Tetragonal Ni3BSi from first principles

The starting structure is that of Mn3GeC (I4/mcm), with Mn replaced by Ni, Ge replaced by Si, and C replaced by B.

VASP relaxed the atoms and the lattice in PBE, with PBE PAW potentials (B, Si, Ni_pv), a 520 eV cutoff, Gaussian smearing of 0.1 eV and 7×7×7 k-points along the computed cell's own vectors. The spins are collinear and spin–orbit coupling is left out, so no moment has an orbital part. An atom's moment is the part within a sphere round it, so the atoms' moments needn't add up to the cell's.

Computing times, on virtual CPUs of a shared server
Method | k-points | Work | Runs | Total CPU time
PBE (VASP) | 7×7×7 | 1 cell of 10 atoms, relaxed | 6 | 2.1 h
A total includes any relaxation, mostly from another method's geometry, and further runs for band edges, spin states, other properties or references, whose cells and meshes can differ.

A machine-learned potential finds that the relaxed structure, once disturbed, distorts and gains about 94 meV per atom or more. The PBE formation energy is against the pure elements, each relaxed by the same method, and has no fitted corrections. In a test on known compounds, such values lay typically 0.05 eV per atom from measured enthalpies, and over 0.18 in one case of ten. It doesn't show whether the crystal is stable against other compounds.

The crystal is tetragonal, I4/mcm (No. 140), with a = 5.224 Å, c = 7.829 Å. These and the sites are of the conventional cell, and the computed one has 10 atoms.

Element | Site | Position | Spin moment in PBE (μB)
B | 4c | 0, 0, 0 | 0.00
Si | 4b | 0, 1/2, 1/4 | 0.00
Ni | 8h | 0.1719, 0.3281, 0 | 0.00
Ni | 4a | 0, 0, 1/4 | 0.00

Property | Method and value
Net spin moment of the 10-atom cell | PBE gives 0.00 μB
Formation energy | PBE gives −0.201 eV/atom
Volume | PBE gives 10.68 Å³ per atom

In PBE the state given has no atom with a moment of 0.1 μB or more, and no gap or one of under 0.1 eV. Its spins started with sizes of 1.5 μB on Ni. The crystal was first relaxed from a start with parallel spins, and two other patterns of signs were then tried at that geometry. Both ended with much the same moments as the first. An order that wasn't tried may lie lower. The relaxation kept the symmetry of the atoms and their starting spins. Any distortions of under 0.02 Å were then averaged out.